Computed properties of Nb5Sn (Cmmm)

Nb5Sn was built from Ta5Sn (Cmmm) by replacing Ta by Nb.

How was it computed?
The geometry is from r2SCAN (500 eV cutoff) under symmetry constraints. Values from PBEsol follow a separate relaxation.

Computing times, on virtual CPUs of a shared AMD EPYC server
Method | k-points | One run
r2SCAN | 8×8×10 | 62 s on 1 CPU
PBEsol | 8×8×10 | 48 s on 1 CPU
r2SCAN+D3(BJ) | 8×8×10 | 34 s on 1 CPU
HSE06 | 7×7×8 | 2 min on 6 CPUs
HISS | 7×7×8 | 50 s on 6 CPUs
PBEsol+DMFT (w2dynamics) | 10×8×8 | not given
One run is the wall time to compute the 6-atom cell from scratch, at fixed geometry with those k-points, plus any analysis of its bands, orbitals and charges, which differs between methods. DMFT's k-points and times are for primitive cells, which can have fewer atoms, and one run covers its bands and all the iterations of its loop.

The plasma energy is the unscreened one, from the bands' slopes on the Fermi surface, which was sampled on a fine grid of its own, and not on the k-mesh. It is not the plasmon's energy, which is shifted by transitions between bands. Among metals that have been measured, Drude fits to optical data mostly come within 10% of such values for simple and noble metals. They are up to about 40% lower for transition metals and their compounds, and lower still for strongly correlated ones. The mean over directions is a root mean square. The resistivity is only the part that phonons cause in a perfect, ordered crystal, by the Boltzmann equation with harmonic phonons and no thermal expansion. In tests, half of 74 compounds measured 1.1 to 2 times r2SCAN's value, or 1.2 to 2.1 times PBEsol's, in part from their defects. A quarter measured more, carbides often several times as much, and a few about a third less than was computed. The mean over directions is the inverse of the mean conductivity, and is near a polycrystal's value.

What does the calculation predict?
Property | Method and value
Formation energy (eV/atom) | r2SCAN gives −0.128, PBEsol gives −0.118
Volume per atom (Å³) | r2SCAN gives 18.52, PBEsol gives 18.02
Resistivity from phonons at 300 K (mean over directions), in μΩ cm | r2SCAN gives 51.1, PBEsol gives 44.8
Drude plasma energy (mean over directions), in eV | r2SCAN gives 3.89, PBEsol gives 4.04

It has no band gap in r2SCAN, and the states at the Fermi level are mainly Nb d. It has none in HSE06 or HISS either. Dynamical mean-field theory (PBEsol+DMFT in w2dynamics; U = 3 eV and J = 0.48 eV on Nb d) describes the paramagnet at 600 K. Such results depend on U and J. The paramagnet is a Fermi liquid. It has a mass enhancement of 1.1 and no large unscreened d moment.

What is known of its stability?
At 0 K, r2SCAN finds no imaginary vibration in a supercell of 216 atoms.

Where are the atoms?
The crystal is orthorhombic (Cmmm). Its primitive cell in extended XYZ format, in Å:
6
Lattice="2.3121 -6.8974 0 2.3121 6.8974 0 0 0 3.4846" pbc="T T T"
Sn 2.312 0 1.742
Nb 0 0 0
Nb 2.312 -2.418 0
Nb 2.312 2.418 0
Nb 2.312 -4.671 1.742
Nb 2.312 4.671 1.742